Relaxed structures: Ti2PtSiGe

The Si and Ge atoms of Ti2PtSiGe were arranged in different patterns on the sites that they share. All patterns used one cell of 20 atoms with 8 of these sites, and the atoms and the lattice relaxed.

Ti2PtSiGe (I4/m), relaxed in PBEsol:
{"group": "I4/m", "cell": {"a": 8.879, "c": 7.587}, "sites": [["Ge", "8h", 0.1204, 0.2498, 0], ["Pt", "2a", 0, 0, 0], ["Pt", "2b", 0, 0, 0.5], ["Pt", "4c", 0, 0.5, 0], ["Si", "8h", 0.1125, 0.2502, 0.5], ["Ti", "16i", 0.0818, 0.75, 0.2501]]}

Ti2PtSiGe (Cmmm), relaxed in r2SCAN:
{"group": "Cmmm", "cell": {"a": 8.864, "b": 8.964, "c": 3.825}, "sites": [["Ge", "4h", 0.1354, 0, 0.5], ["Pt", "4f", 0.25, 0.25, 0.5], ["Si", "4j", 0, 0.3696, 0.5], ["Ti", "4g", 0.1636, 0.5, 0], ["Ti", "4i", 0, 0.1738, 0]]}

Ti2PtSiGe (Cmmm), relaxed in PBEsol:
{"group": "Cmmm", "cell": {"a": 8.833, "b": 8.938, "c": 3.788}, "sites": [["Ge", "4h", 0.1356, 0, 0.5], ["Pt", "4f", 0.25, 0.25, 0.5], ["Si", "4j", 0, 0.3691, 0.5], ["Ti", "4g", 0.1637, 0.5, 0], ["Ti", "4i", 0, 0.1731, 0]]}

Ti2PtSiGe (Immm), relaxed in PBEsol:
{"group": "Immm", "cell": {"a": 7.585, "b": 8.88, "c": 8.886}, "sites": [["Ge", "4g", 0, 0.1371, 0], ["Ge", "4j", 0, 0.5, 0.1357], ["Pt", "8l", 0, 0.2462, 0.2599], ["Si", "4h", 0, 0.37, 0.5], ["Si", "4i", 0, 0, 0.3686], ["Ti", "8m", 0.2485, 0.5, 0.3322], ["Ti", "8n", 0.2462, 0.1679, 0.5]]}
